Relaxed structures: In3Al5P8

In In3Al5P8, one P atom in 16 (site 8 of 8) was replaced by Ge, Se or Sb. All runs used one cell of 32 atoms, in which the atoms and the lattice relaxed.

Ge substituting for P (site 8 of 8) in In3Al5P8 (Cm), 1 in 16, spin-polarized, relaxed in PBEsol:
32
Lattice="-0.5951 -3.9777 6.8129 0.5921 -3.9966 -6.8241 13.1386 1.9985 0.036" pbc="T T T"
P 1.113 -3.979 -4.4
In 3.642 -3.98 -4.246
Al 0.354 -5.986 -3.366
Ge 11.05 -3.984 -3.352
Al 13.399 -0.002 -3.351
P 7.572 -1.972 -2.76
Al 9.947 -1.923 -2.568
P 4.372 -3.984 -1.823
Al 6.742 -3.985 -1.7
P 1.096 -1.999 -1.179
P 1.147 -5.977 -1.143
Al 3.488 -5.974 -0.851
Al 3.452 -2.001 -0.867
P 10.668 -5.983 -0.335
P 10.666 -1.973 -0.317
In 0.042 -3.989 -0.062
P 7.213 -3.98 0.65
P 7.189 0.001 0.651
In 9.737 -3.98 0.875
In 9.705 0.003 0.952
P 4.069 -5.973 1.423
P 4.022 -1.994 1.419
Al 6.403 -5.973 1.711
Al 6.37 -1.994 1.707
P 0.512 -3.997 2.419
In 3.037 -3.998 2.572
P 10.399 -3.981 3.324
P 6.964 -2.006 4.05
Al 9.343 -2.06 4.232
P 3.736 -3.981 4.999
Al 6.092 -3.981 5.122
In -0.543 -3.978 6.753

Se substituting for P (site 8 of 8) in In3Al5P8 (Cm), 1 in 16, relaxed in PBEsol:
32
Lattice="-0.6063 -3.9825 6.887 0.6038 -3.9875 -6.8901 13.0094 1.9965 0.0007" pbc="T T T"
P 1.068 -3.975 -4.435
In 3.613 -3.982 -4.263
Se 10.878 -3.981 -3.541
Al 0.389 -5.977 -3.394
Al 13.278 0.005 -3.393
P 7.519 -1.99 -2.815
Al 9.869 -1.885 -2.553
P 4.335 -3.985 -1.84
Al 6.695 -3.985 -1.716
Al 6.683 0.002 -1.723
P 1.108 -5.98 -1.168
P 1.109 -1.994 -1.194
Al 3.469 -5.978 -0.872
Al 3.463 -1.993 -0.871
P 10.58 -5.937 -0.343
P 10.582 -2.029 -0.341
In 0.08 -3.975 -0.05
In 0.083 -0.015 -0.047
P 7.102 -3.981 0.644
P 7.082 0.002 0.65
In 9.586 0.001 0.705
In 9.605 -3.982 0.902
P 3.975 -5.978 1.427
P 3.97 -1.987 1.431
Al 6.313 -5.964 1.724
Al 6.311 -1.999 1.726
P 0.462 -3.99 2.452
In 3.008 -3.986 2.616
P 10.289 -3.98 3.35
P 6.912 -1.99 4.073
Al 9.261 -2.092 4.334
P 3.718 -3.984 5.041

Sb substituting for P (site 8 of 8) in In3Al5P8 (Cm), 1 in 16, relaxed in PBEsol:
32
Lattice="-0.62 -4.0049 6.9032 0.6202 -4.0051 -6.9033 13.1096 2.0022 -0.0197" pbc="T T T"
Al 7.017 -2 -5.182
P 1.15 -3.975 -4.467
In 3.681 -3.984 -4.306
Sb 11.007 -4.005 -3.532
Al 13.388 -0.002 -3.436
P 7.556 -1.976 -2.811
Al 9.931 -1.873 -2.566
P 4.364 -4.001 -1.857
Al 6.74 -4.003 -1.727
P 1.089 -2.007 -1.189
P 1.138 -6.002 -1.145
Al 3.485 -6 -0.862
Al 3.451 -2.01 -0.88
P 10.636 -6.005 -0.346
P 10.635 -2.006 -0.345
In 0.037 -3.999 -0.062
P 7.19 -4.002 0.643
P 7.143 -0.004 0.622
In 9.669 -0.002 0.764
In 9.714 -4.004 0.87
P 4.061 -6.005 1.426
P 4.005 -2.006 1.425
Al 6.359 -2.007 1.715
P 0.516 -4.035 2.434
In 3.043 -4.027 2.588
P 10.357 -4.004 3.338
Al -0.124 -2.001 3.488
P 6.924 -2.029 4.087
Al 9.305 -2.131 4.335
P 3.681 -4.008 5.041
Al 6.036 -4.007 5.172
In -0.574 -4.011 6.841
